Computed properties of K6Au2SeS3 (R3)

This crystal was modelled from K3AuSe2 (R-3c) by replacing 75% of the Se by S in an ordered pattern.

Method
Structure relaxed by r2SCAN in a DFT program. Also run on that structure: the hybrid HSE06. Relaxed separately: PBEsol.

Computing times, on virtual CPUs of a shared AMD EPYC server
Method | k-points | One run
r2SCAN | 4×4×4 | 71 s on 1 CPU
PBEsol | 4×4×4 | 37 s on 1 CPU
r2SCAN+D3(BJ)-ATM | 4×4×4 | 39 s on 1 CPU
HSE06 | 2×2×2 | 45 s on 1 CPU
DSH | 2×2×2 | 76 s on 1 CPU
One run is the wall time to compute the 12-atom cell from scratch, at fixed geometry with those k-points, plus any analysis of its bands, orbitals and charges, which differs between methods. One run of DSH leaves out the run for its permittivity.

The formation energy's elemental references include the S8 molecule.

Structure
The crystal is trigonal (R3). Its primitive cell in fractional coordinates:
a, b, c = 7.774, 7.774, 7.774 Å; α, β, γ = 68.02°, 68.02°, 68.02°
K 0.529 0.9656 0.2574
K 0.4574 0.036 0.7485
K 0.2574 0.529 0.9656
K 0.7485 0.4574 0.036
K 0.9656 0.2574 0.529
K 0.036 0.7485 0.4574
S 0.1338 0.1338 0.1338
S 0.3699 0.3699 0.3699
S 0.6307 0.6307 0.6307
Se 0.8676 0.8676 0.8676
Au 0.0038 0.0038 0.0038
Au 0.5003 0.5003 0.5003

Stability
At 0 K, r2SCAN finds no imaginary vibration at the zone centre.

Properties
Property | Method and value
Band gap (eV) | r2SCAN gives 2.78, HSE06 gives 3.37, PBEsol gives 2.39
Formation energy (eV/atom) | r2SCAN gives −1.142, PBEsol gives −0.963
Volume per atom (Å³) | r2SCAN gives 32.40, PBEsol gives 31.67
Mean static permittivity | r2SCAN gives 6.3, PBEsol gives 6.9
Bulk modulus (GPa) | PBEsol gives 21
Harmonic-mean electron mass (m_e) | r2SCAN gives 0.503, PBEsol gives 0.485

In r2SCAN the gap is indirect; the valence edge is mainly S p and Se p. The hybrid DSH in a DFT program disagrees on the band gap, giving 4.62 eV.